Relaxed structures: HfRuNiAl

In HfRuNiAl, every Hf atom was replaced by Sc, Ti or Zr. Each began in the structure of HfRuNiAl, and the atoms and the lattice relaxed within its symmetry.

HfRuNiAl (F-43m), relaxed in PBEsol (our DFT code):
{"group": "F-43m", "cell": {"a": 6.129}, "sites": [["Al", "4b", 0, 0, 0.5], ["Hf", "4a", 0, 0, 0], ["Ni", "4c", 0.25, 0.25, 0.25], ["Ru", "4d", 0.25, 0.25, 0.75]]}

HfRuNiAl (F-43m), relaxed in vdW-DF3-opt2 (Quantum ESPRESSO):
{"group": "F-43m", "cell": {"a": 6.148}, "sites": [["Al", "4b", 0, 0, 0.5], ["Hf", "4a", 0, 0, 0], ["Ni", "4c", 0.25, 0.25, 0.25], ["Ru", "4d", 0.25, 0.25, 0.75]]}

HfRuNiAl (F-43m), relaxed in LDA (VASP):
{"group": "F-43m", "cell": {"a": 6.078}, "sites": [["Al", "4b", 0, 0, 0.5], ["Hf", "4a", 0, 0, 0], ["Ni", "4c", 0.25, 0.25, 0.25], ["Ru", "4d", 0.25, 0.25, 0.75]]}

ScRuNiAl (F-43m), relaxed in LDA (VASP):
{"group": "F-43m", "cell": {"a": 6.011}, "sites": [["Al", "4b", 0, 0, 0.5], ["Ni", "4c", 0.25, 0.25, 0.25], ["Ru", "4d", 0.25, 0.25, 0.75], ["Sc", "4a", 0, 0, 0]]}

ScRuNiAl (F-43m), relaxed in HSE06 (our DFT code):
{"group": "F-43m", "cell": {"a": 6.082}, "sites": [["Al", "4b", 0, 0, 0.5], ["Ni", "4c", 0.25, 0.25, 0.25], ["Ru", "4d", 0.25, 0.25, 0.75], ["Sc", "4a", 0, 0, 0]]}

TiRuNiAl (F-43m), relaxed in PBEsol (our DFT code):
{"group": "F-43m", "cell": {"a": 5.936}, "sites": [["Al", "4b", 0, 0, 0.5], ["Ni", "4c", 0.25, 0.25, 0.25], ["Ru", "4d", 0.25, 0.25, 0.75], ["Ti", "4a", 0, 0, 0]]}

ZrRuNiAl (F-43m), relaxed in vdW-DF3-opt2 (Quantum ESPRESSO):
{"group": "F-43m", "cell": {"a": 6.187}, "sites": [["Al", "4b", 0, 0, 0.5], ["Ni", "4c", 0.25, 0.25, 0.25], ["Ru", "4d", 0.25, 0.25, 0.75], ["Zr", "4a", 0, 0, 0]]}

ZrRuNiAl (F-43m), relaxed in LDA (VASP):
{"group": "F-43m", "cell": {"a": 6.116}, "sites": [["Al", "4b", 0, 0, 0.5], ["Ni", "4c", 0.25, 0.25, 0.25], ["Ru", "4d", 0.25, 0.25, 0.75], ["Zr", "4a", 0, 0, 0]]}

ZrRuNiAl (F-43m), relaxed in r2SCAN (our DFT code):
{"group": "F-43m", "cell": {"a": 6.189}, "sites": [["Al", "4b", 0, 0, 0.5], ["Ni", "4c", 0.25, 0.25, 0.25], ["Ru", "4d", 0.25, 0.25, 0.75], ["Zr", "4a", 0, 0, 0]]}

ZrRuNiAl (F-43m), relaxed in HSE06 (our DFT code):
{"group": "F-43m", "cell": {"a": 6.172}, "sites": [["Al", "4b", 0, 0, 0.5], ["Ni", "4c", 0.25, 0.25, 0.25], ["Ru", "4d", 0.25, 0.25, 0.75], ["Zr", "4a", 0, 0, 0]]}

TiRuNiAl (F-43m), held on the lattice of HfRuNiAl, spin-polarized, relaxed in PBEsol (our DFT code):
{"group": "F-43m", "cell": {"a": 6.129}, "sites": [["Al", "4b", 0, 0, 0.5], ["Ni", "4c", 0.25, 0.25, 0.25], ["Ru", "4d", 0.25, 0.25, 0.75], ["Ti", "4a", 0, 0, 0]]}

TiRuNiAl (F-43m), held on the lattice of HfRuNiAl, spin-polarized, relaxed in LDA (VASP):
{"group": "F-43m", "cell": {"a": 6.078}, "sites": [["Al", "4b", 0, 0, 0.5], ["Ni", "4c", 0.25, 0.25, 0.25], ["Ru", "4d", 0.25, 0.25, 0.75], ["Ti", "4a", 0, 0, 0]]}

TiRuNiAl (F-43m), held on the lattice of HfRuNiAl, spin-polarized, relaxed in HSE06 (our DFT code) (doubtful):
{"group": "F-43m", "cell": {"a": 6.15}, "sites": [["Al", "4b", 0, 0, 0.5], ["Ni", "4c", 0.25, 0.25, 0.25], ["Ru", "4d", 0.25, 0.25, 0.75], ["Ti", "4a", 0, 0, 0]]}
